HfSnCl8 (P2)

HfSnCl8 was derived from HfCl4 (P2/c) by replacing 50% of the Hf by Sn in an ordered pattern.

We optimised the atoms and lattice with plane-wave PBE+D3(BJ) in VASP, keeping the symmetry. We then ran the hybrid HSE06@PBE (GPAW) on the result. For comparison we relaxed it with the machine-learned potential SevenNet-0+D3(BJ).

Computing times, on virtual CPUs of a shared server
Method | k-points | One run
PBE+D3(BJ) (VASP) | 4×4×5 | not given
HSE06@PBE (GPAW) | 3×2×3 | 3.4 min on 2 CPUs
SevenNet-0+D3(BJ) | n/a | under 1 s on 1 CPU
One run is the wall time to compute the 10-atom cell from scratch, at fixed geometry with those k-points, plus any analysis of its bands, orbitals and charges, which differs between methods.

The crystal is monoclinic (P2). Its primitive cell in extended XYZ format, in Å:
10
Lattice="-1.9942 0 -6.0059 0 7.3658 0 6.1829 0 -0.0235" pbc="T T T"
Cl 2.588 2.888 -1.653
Cl 4.693 2.888 -4.388
Cl -0.316 0.997 -1.454
Cl 1.413 0.997 -4.563
Cl 4.585 6.366 -4.581
Cl 2.695 6.366 -1.461
Cl -0.496 4.477 -1.633
Cl 1.593 4.477 -4.384
Sn 3.64 4.908 -3.021
Hf 0.549 2.467 -3.009

Hf has 6 Cl at 2.31 to 2.65 Å; Sn has 6 Cl at 2.34 to 2.66 Å.

Property | PBE+D3(BJ) | HSE06@PBE | SevenNet-0+D3(BJ)
Band gap (eV) | 2.43 | 3.73 | n/a
Formation energy (eV/atom) | −1.484 | n/a | −1.575
Volume per atom (Å³) | 27.39 | n/a | 26.53
Bulk modulus (GPa) | 11 | n/a | 13
Shear modulus (GPa) | 6 | n/a | 8

In PBE+D3(BJ) the gap is direct; the valence edge is mainly Cl p; the conduction edge is mainly Cl p and Sn s. GLLB-SC in the program GPAW has no result, as it didn't converge within the allowed steps.

At 0 K, PBE+D3(BJ) finds no imaginary vibration at the zone centre.